Relaxed structures: ReB2

In ReB2, one B atom in 16 was replaced by C or Al. All runs used one cell of 24 atoms, in which the atoms and the lattice relaxed.

C substituting for B in ReB2 (P63/mmc), 1 in 16, relaxed in PBEsol (VASP):
{"group": "P3m1", "cell": {"a": 5.778, "c": 7.45}, "sites": [["B", "1a", 0, 0, 0.0471], ["B", "1b", "1/3", "2/3", 0.5479], ["B", "1b", "1/3", "2/3", 0.951], ["B", "3d", 0.0004, 0.5002, 0.4513], ["B", "3d", 0.3286, 0.1643, 0.547], ["B", "3d", 0.3342, 0.1671, 0.9518], ["B", "3d", 0.5003, 0.0005, 0.0493], ["C", "1a", 0, 0, 0.4544], ["Re", "1a", 0, 0, 0.7509], ["Re", "1b", "1/3", "2/3", 0.2496], ["Re", "3d", 0.0008, 0.5004, 0.7498], ["Re", "3d", 0.3302, 0.1651, 0.2505]]}

Al substituting for B in ReB2 (P63/mmc), 1 in 16, relaxed in PBEsol (VASP):
{"group": "P3m1", "cell": {"a": 5.87, "c": 7.572}, "sites": [["Al", "1a", 0, 0, 0.4479], ["B", "1a", 0, 0, 0.0525], ["B", "1b", "1/3", "2/3", 0.5482], ["B", "1b", "1/3", "2/3", 0.9527], ["B", "3d", 0.0013, 0.5007, 0.4515], ["B", "3d", 0.0018, 0.5009, 0.0444], ["B", "3d", 0.3329, 0.1664, 0.9508], ["B", "3d", 0.3645, 0.1823, 0.5569], ["Re", "1a", 0, 0, 0.7592], ["Re", "1b", "1/3", "2/3", 0.2494], ["Re", "3d", 0.3513, 0.1756, 0.2414], ["Re", "3d", 0.5001, 0.0001, 0.7518]]}
